Crystal record: PbTi2Bi2O (P4/mmm)

PbTi2Bi2O was derived from BaTi2Bi2O (P4/mmm) by replacing Ba by Pb.

Method
PBEsol: plane-wave DFT, gave the structure
MACE-MPA-0: machine-learned potential, relaxed for itself

Computing times, on virtual CPUs of a shared Intel Xeon (Granite Rapids) server
Method | k-points | One run
PBEsol | 9×9×4 | 20 s on 1 CPU
r2SCAN+rVV10 | 9×9×4 | 46 s on 1 CPU
MACE-MPA-0 | n/a | under 1 s on 1 CPU
One run is the wall time to compute the 6-atom cell from scratch, at fixed geometry with those k-points, plus any analysis of its bands, orbitals and charges, which differs between methods.

A machine-learned potential finds that this structure, once disturbed, distorts and gains at least 12 meV per atom. The density of states is a broadened average over interpolated bands, and can be 20% or more from the value at the Fermi level itself.

Structure
data_PbTi2Bi2O
_symmetry_space_group_name_H-M 'P4/mmm'
_symmetry_Int_Tables_number 123
_cell_length_a 3.991
_cell_length_b 3.991
_cell_length_c 8.309
_cell_angle_alpha 90
_cell_angle_beta 90
_cell_angle_gamma 90
loop_
_atom_site_label
_atom_site_fract_x
_atom_site_fract_y
_atom_site_fract_z
O1 0.5 0.5 0
Ti1 0 0.5 0
Pb1 0.5 0.5 0.5
Bi1 0 0 0.2662

Properties
Property | PBEsol | MACE-MPA-0
Formation energy (eV/atom) | −0.879 | −0.894
Volume per atom (Å³) | 22.06 | 22.76
Bulk modulus (GPa) | 78 | 66
Density of states at E_F (states/eV per atom) | 0.69 | n/a
Shear modulus (GPa) | 11 | 23
Highest phonon at Γ (cm⁻¹) | 571 | 463

It has no band gap in PBEsol.

Stability
At 0 K, PBEsol finds no imaginary vibration at the zone centre, though MACE-MPA-0 finds it unstable, with imaginary vibration in a supercell of 24 atoms (down to 26i cm⁻¹).